Computed properties of In4Ga (P-1)

The starting structure is a calculated one from the Alexandria database (agm005544021).

How was it computed?
We optimised the atoms and lattice with plane-wave PBEsol in our DFT code, keeping the symmetry. For comparison we relaxed it with the hybrid HSE06 (our DFT code) and the hybrid HISS (our DFT code).

Computing times, on virtual CPUs of a shared AMD EPYC server
Method | k-points | One run
PBEsol (our DFT code) | 6×6×4 | 72 s on 1 CPU
OFR2 (VASP) | 6×6×4 | not given
HSE06 (our DFT code) | 6×6×4 | 59 s on 8 CPUs
HISS (our DFT code) | 6×6×4 | 60 s on 8 CPUs
One run is the wall time to compute the 10-atom cell from scratch, at fixed geometry with those k-points, plus any analysis of its bands, orbitals and charges, which differs between methods.

HSE06 tends to make a metal's bands too wide and its moments too large, so a GGA is often nearer to measurement. HISS tends to make a metal's bands too wide and its moments too large, so a GGA is often nearer to measurement. HISS is a doubly range-separated hybrid on PBE, with exact exchange only at middle range. The density of states is a broadened average over interpolated bands, and can be 20% or more from the value at the Fermi level itself.

Where are the atoms?
{"space_group": "P-1 (No. 2)", "abc_angstrom": [5.881, 5.915, 8.047], "angles": [81.54, 72.83, 64.49], "sites": [["Ga", "2i", 0.131, 0.769, 0.2029], ["In", "2i", 0.0357, 0.2582, 0.4071], ["In", "2i", 0.2309, 0.2362, 0.0043], ["In", "2i", 0.6265, 0.2797, 0.1868], ["In", "2i", 0.4606, 0.2394, 0.6027]]}

What is known of its stability?
In PBEsol it is unstable against its elements.

What does the calculation predict?
Formation energy (eV/atom): PBEsol gives 0.023, HSE06 gives 0.029
Volume per atom (Å³): PBEsol gives 24.13, HSE06 gives 25.19, HISS gives 24.77
Density of states within 0.4 eV of E_F (states/eV per atom): PBEsol gives 0.42, HSE06 gives 0.38, HISS gives 0.35

It has no band gap in PBEsol, and the states at the Fermi level are mainly In p and In s. It has none in HSE06 or HISS either. r2SCAN in our DFT code has no result, as its relaxation didn't settle in 14 steps. r2SCAN in the program VASP has no result, as its relaxation didn't settle in 14 steps.